Crystal record: RbAg3Te2 (P-3m1)

The starting structure is a calculated one from the Alexandria database (agm002235012).

r2SCAN: meta-GGA DFT (our DFT code), gave the structure
HSE06: hybrid DFT (our DFT code), at the r2SCAN geometry
PBEsol: plane-wave DFT (our DFT code), relaxed for itself
PBEsol+D3(BJ)+SOC: plane-wave DFT (GPAW), at the r2SCAN geometry

Computing times, on virtual CPUs of a shared AMD EPYC server
Method | k-points | One run
r2SCAN (our DFT code) | 5×5×4 | 30 s on 1 CPU
PBEsol (our DFT code) | 5×5×4 | 14 s on 1 CPU
PBEsol+D3(BJ)+SOC (GPAW) | 5×5×4 | not given
r2SCAN+D4 (our DFT code) | 5×5×4 | 18 s on 1 CPU
rMS-RPBEl (VASP) | 5×5×4 | not given
RS-DDH (VASP) | 3×3×2 | not given
HSE06 (our DFT code) | 3×3×2 | 32 s on 1 CPU
One run is the wall time to compute the 6-atom cell from scratch, at fixed geometry with those k-points, plus any analysis of its bands, orbitals and charges, which differs between methods. One run of RS-DDH (VASP) leaves out the run for its permittivity.

The crystal is trigonal, P-3m1 (No. 164), with a = 5.915 Å, c = 7.244 Å. Its sites are Rb 1a (0, 0, 0); Ag 3f (0, 1/2, 1/2); Te 2d (1/3, 2/3, 0.215). Rb has 6 Te at 3.75 Å.

Property | Method and value
Band gap (eV) | r2SCAN gives 1.94, HSE06 gives 2.39, PBEsol gives 1.41, PBEsol+D3(BJ)+SOC gives 1.38
Formation energy (eV/atom) | r2SCAN gives −0.418, PBEsol gives −0.272
Volume per atom (Å³) | r2SCAN gives 36.58, PBEsol gives 34.33
Mean static permittivity | r2SCAN gives 7.0, PBEsol gives 8.1
Bulk modulus (GPa) | PBEsol gives 13
Harmonic-mean electron mass (m_e) | r2SCAN gives 0.607, PBEsol gives 0.588, PBEsol+D3(BJ)+SOC gives 0.578
Harmonic-mean hole mass (m_e) | r2SCAN gives 0.53, PBEsol gives 0.45, PBEsol+D3(BJ)+SOC gives 0.44
Long-wavelength refractive index | r2SCAN gives 2.26, PBEsol gives 2.47
Shear modulus (GPa) | PBEsol gives 8

In r2SCAN the gap is indirect; the valence edge is mainly Te p and Ag d; the conduction edge is mainly Ag p. rMS-RPBEl in the program VASP disagrees on the volume per atom, giving 40.97 Å³. Local-orbital LDA in the program SIESTA disagrees on the volume per atom, giving 31.11 Å³.

At 0 K, r2SCAN finds no imaginary vibration at the zone centre.